Computed properties of In2BPSb2 (C2/m)

This crystal was derived from In2GaPSb2 (C2/m; itself made from InSb by substitution) by replacing Ga by B.

How was it computed?
We optimised the atoms and lattice with plane-wave PBE in VASP, keeping the symmetry. For comparison we relaxed it with the machine-learned potential PET-MAD-S 1.6.

Computing times, on virtual CPUs of a shared server
Method | k-points | One run
PBE (VASP) | 7×7×2 | 4.4 min on 2 CPUs
PET-MAD-S 1.6 | n/a | under 1 s on 1 CPU
One run is the wall time to compute the 12-atom cell from scratch, at fixed geometry with those k-points, plus any analysis of its bands, orbitals and charges, which differs between methods.

An atom moved by 1.0 Å as the cell relaxed, so its bonds may not be those that it was built with. The cell's proportions changed by 24% as it relaxed. A machine-learned potential finds that this structure, once disturbed, distorts and gains at least 163 meV per atom. The density of states is a broadened average over interpolated bands, and can be 20% or more from the value at the Fermi level itself. The formation energy's elemental references include orthorhombic P.

Where are the atoms?
The crystal is monoclinic (C2/m). Its primitive cell in extended XYZ format, in Å:
12
Lattice="3.138 -3.1051 -0.1141 3.138 3.1051 -0.1141 -0.7254 0 15.1142" pbc="T T T"
P 4.802 0 14.109
P 0.749 0 0.777
B 2.969 0 14.381
B 2.581 0 0.505
In -0.096 0 3.239
In 5.647 0 11.647
In 2.12 0 5.804
In 3.431 0 9.082
Sb 3.241 0 2.755
Sb 2.31 0 12.131
Sb 5.242 0 6.035
Sb 0.308 0 8.852

What does the calculation predict?
Property | PBE | PET-MAD-S 1.6
Formation energy (eV/atom) | 0.232 | 0.197
Volume per atom (Å³) | 24.50 | 23.54
Density of states within 0.4 eV of E_F (states/eV per atom) | 0.37 | n/a

It has no band gap in PBE.

What is known of its stability?
At 0 K, PET-MAD-S 1.6 finds it unstable, with imaginary vibration at the zone centre (down to 59i cm⁻¹). In PBE it is unstable against its elements.